Relaxed structures: Sr3Si2Sb4

In Sr3Si2Sb4, one Sb atom in 16 (next to 1 Si) was replaced by S or Se. All runs used one cell of 36 atoms, in which the atoms and the lattice relaxed.

S substituting for Sb (next to 1 Si) in Sr3Si2Sb4 (C2/c), 1 in 16, relaxed in r2SCAN:
36
Lattice="-9.7022 -0.0067 0.1077 -4.8446 9.0447 0.0817 -1.2131 -0.0417 -13.2211" pbc="T T T"
Si -13.015 5.77 -11.985
Sb -4.55 3.496 -11.682
Sr -2.284 1.013 -11.541
Sr -7.123 1.179 -11.501
Sr -7.128 5.665 -11.501
Sb -9.618 7.846 -11.43
Sb -14.348 7.866 -11.39
Sb -9.729 3.48 -11.231
Si -10.962 5.763 -10.795
Si -10.26 3.169 -8.701
S -1.783 1.375 -8.331
Sb -11.565 5.392 -8.257
Sb -6.894 1.063 -8.193
Sr -4.362 3.199 -8.216
Sr -9.288 7.83 -8.137
Sr -14.224 7.887 -8.097
Sb -6.955 5.397 -8.028
Si -8.201 3.143 -7.506
Si -7.546 5.815 -5.492
Sr -1.645 1.288 -5.048
Sb -8.796 3.563 -4.985
Sr -6.512 1.073 -4.872
Sb -8.816 7.945 -4.887
Sr -11.358 5.772 -4.781
Sb -13.891 7.919 -4.829
Sb -4.22 3.569 -4.741
Si -5.493 5.824 -4.309
Si -4.796 3.196 -2.197
Sb -6.054 5.453 -1.773
Sb -1.433 1.136 -1.681
Sb -6.129 1.121 -1.571
Sr -8.635 3.283 -1.535
Sr -8.617 7.8 -1.548
Sr -13.496 7.964 -1.493
Sb -11.202 5.475 -1.297
Si -2.744 3.206 -1.009

S substituting for Sb (next to 1 Si) in Sr3Si2Sb4 (C2/c), 1 in 16, relaxed in PBEsol:
36
Lattice="-9.5557 -0.0036 0.1287 -4.7743 8.9407 0.0911 -1.164 -0.0398 -13.0317" pbc="T T T"
Si -12.802 5.716 -11.793
Sb -4.467 3.454 -11.479
Sr -2.224 1.014 -11.371
Sr -6.99 1.204 -11.316
Sr -6.996 5.622 -11.335
Sb -9.448 7.8 -11.254
Sb -14.106 7.817 -11.201
Sb -9.541 3.442 -11.072
Si -10.757 5.712 -10.6
Si -10.106 3.131 -8.553
S -1.765 1.317 -8.211
Sb -6.778 1.006 -8.062
Sr -4.279 3.139 -8.087
Sb -11.391 5.355 -8.077
Sr -14.016 7.769 -7.952
Sr -9.101 7.757 -8.003
Sb -6.837 5.323 -7.936
Si -8.053 3.089 -7.355
Si -7.426 5.768 -5.411
Sr -1.6 1.309 -5.014
Sr -6.393 1.079 -4.782
Sb -8.647 3.532 -4.846
Sb -8.668 7.899 -4.787
Sb -4.126 3.53 -4.692
Sr -11.167 5.732 -4.688
Sb -13.658 7.872 -4.738
Si -5.381 5.773 -4.226
Si -4.738 3.143 -2.166
Sb -1.412 1.083 -1.684
Sb -5.98 5.389 -1.707
Sb -6.04 1.061 -1.523
Sr -8.505 3.221 -1.474
Sr -8.487 7.674 -1.505
Sr -13.296 7.856 -1.448
Sb -11.024 5.414 -1.28
Si -2.691 3.15 -0.981

Se substituting for Sb (next to 1 Si) in Sr3Si2Sb4 (C2/c), 1 in 16, relaxed in r2SCAN:
36
Lattice="-9.7068 0.0001 0.1139 -4.8533 9.062 0.0767 -1.2057 -0.029 -13.249" pbc="T T T"
Si -13.019 5.8 -12.016
Sb -4.547 3.521 -11.714
Sr -2.28 1.027 -11.587
Sr -7.121 1.196 -11.523
Sr -7.126 5.697 -11.528
Sb -9.62 7.879 -11.458
Sb -14.349 7.895 -11.414
Sb -9.724 3.517 -11.278
Si -10.964 5.798 -10.83
Si -10.225 3.247 -8.744
Se -1.82 1.292 -8.322
Sb -11.556 5.442 -8.284
Sb -6.892 1.086 -8.208
Sr -4.388 3.251 -8.231
Sr -9.263 7.901 -8.155
Sr -14.182 7.867 -8.112
Sb -6.962 5.44 -8.034
Si -8.184 3.172 -7.523
Si -7.554 5.832 -5.493
Sr -1.652 1.272 -5.018
Sb -8.805 3.574 -5.008
Sr -6.517 1.076 -4.878
Sb -8.838 7.95 -4.883
Sr -11.37 5.78 -4.793
Sb -13.898 7.933 -4.832
Sb -4.23 3.575 -4.747
Si -5.497 5.833 -4.312
Si -4.81 3.207 -2.202
Sb -6.065 5.467 -1.775
Sb -1.437 1.141 -1.675
Sb -6.138 1.13 -1.57
Sr -8.641 3.296 -1.55
Sr -8.633 7.818 -1.547
Sr -13.507 7.983 -1.495
Sb -11.215 5.487 -1.3
Si -2.756 3.214 -1.014

Se substituting for Sb (next to 1 Si) in Sr3Si2Sb4 (C2/c), 1 in 16, relaxed in PBEsol:
36
Lattice="-9.5659 0.002 0.1355 -4.7847 8.9569 0.0858 -1.1565 -0.0264 -13.0617" pbc="T T T"
Si -12.818 5.747 -11.829
Sb -4.469 3.48 -11.512
Sr -2.224 1.03 -11.419
Sr -7 5.653 -11.36
Sr -6.993 1.221 -11.344
Sb -9.457 7.83 -11.282
Sb -14.118 7.847 -11.224
Sb -9.548 3.479 -11.123
Si -10.772 5.746 -10.639
Si -10.066 3.208 -8.597
Se -1.788 1.24 -8.202
Sb -6.775 1.027 -8.083
Sr -4.304 3.191 -8.105
Sb -11.381 5.398 -8.106
Sr -13.976 7.747 -7.968
Sr -9.084 7.818 -8.021
Sb -6.839 5.367 -7.942
Si -8.032 3.117 -7.373
Si -7.442 5.785 -5.414
Sr -1.612 1.292 -4.968
Sb -8.668 3.542 -4.874
Sr -6.407 1.083 -4.794
Sb -8.698 7.904 -4.783
Sb -4.141 3.537 -4.7
Sr -11.189 5.74 -4.7
Sb -13.677 7.885 -4.74
Si -5.393 5.782 -4.232
Si -4.748 3.154 -2.171
Sb -1.411 1.084 -1.669
Sb -5.986 5.403 -1.711
Sb -6.047 1.071 -1.528
Sr -8.512 3.234 -1.494
Sr -8.504 7.69 -1.503
Sr -13.309 7.874 -1.447
Sb -11.038 5.424 -1.284
Si -2.7 3.157 -0.985
